Relaxed structures: Ru2Cl3Br3

The amount of S in Ru2Cl3Br3 was varied, by putting it in place of one Br atom (site 1 of 2) in cells of 32 and 16 atoms. In each cell the atoms and the lattice relaxed.

S substituting for Br (site 1 of 2) in Ru2Cl3Br3 (Amm2), 8.33% S, relaxed in rVV10:
32
Lattice="5.814 -0.0036 -6.2398 5.814 0.0036 6.2398 0 -10.7587 -0.0061" pbc="T T T"
Cl 5.814 -10.741 -4.323
Br 5.814 -7.131 -4.136
Br 5.814 -3.536 -4.095
Ru 4.363 -5.343 -3.109
Ru 7.265 -5.343 -3.109
Cl 2.938 -7.028 -2.151
Cl 8.69 -7.028 -2.151
Cl 2.92 -3.694 -2.114
Cl 8.708 -3.694 -2.114
Br 2.935 -0.044 -2.039
Br 8.693 -0.044 -2.039
Cl 5.814 -5.397 -1.176
Br 5.814 -9.014 -0.998
Br 5.814 -1.865 -0.876
Ru 1.462 -0.018 0.002
Ru 4.355 -0.03 0.044
Ru 7.273 -0.03 0.044
Ru 10.165 -0.018 0.002
Cl 2.899 -9.107 0.964
Cl 8.729 -9.107 0.964
Cl 2.892 -1.669 1.026
Cl 8.736 -1.669 1.026
Br 2.909 -5.311 1.074
Br 8.719 -5.311 1.074
Cl 5.814 -0.01 1.968
Br 5.814 -7.128 2.075
S 5.814 -3.754 2.331
Ru 4.397 -5.284 3.111
Ru 7.231 -5.284 3.111
Cl 5.814 -5.399 5.093
Br 5.814 -9.006 5.193
Br 5.814 -1.825 5.25

S substituting for Br (site 1 of 2) in Ru2Cl3Br3 (Amm2), 16.7% S, relaxed in rVV10:
16
Lattice="0 0.011 6.2194 5.8058 5.3603 3.1189 -5.8058 5.3494 -3.1005" pbc="T T T"
Br -2.905 5.383 1.077
Cl 0 10.681 1.963
Br 0 3.6 2.089
S 0 6.967 2.317
Ru -4.368 5.357 3.126
Ru -1.416 5.447 3.115
Ru 1.416 5.447 3.115
Ru 4.368 5.357 3.126
Cl -2.925 3.707 4.111
Cl 2.925 3.707 4.111
Cl -2.943 7.035 4.101
Cl 2.943 7.035 4.101
Cl 0 5.357 5.104
Br 0 1.798 5.188
Br 0 8.865 5.298
Br 2.905 5.394 7.296
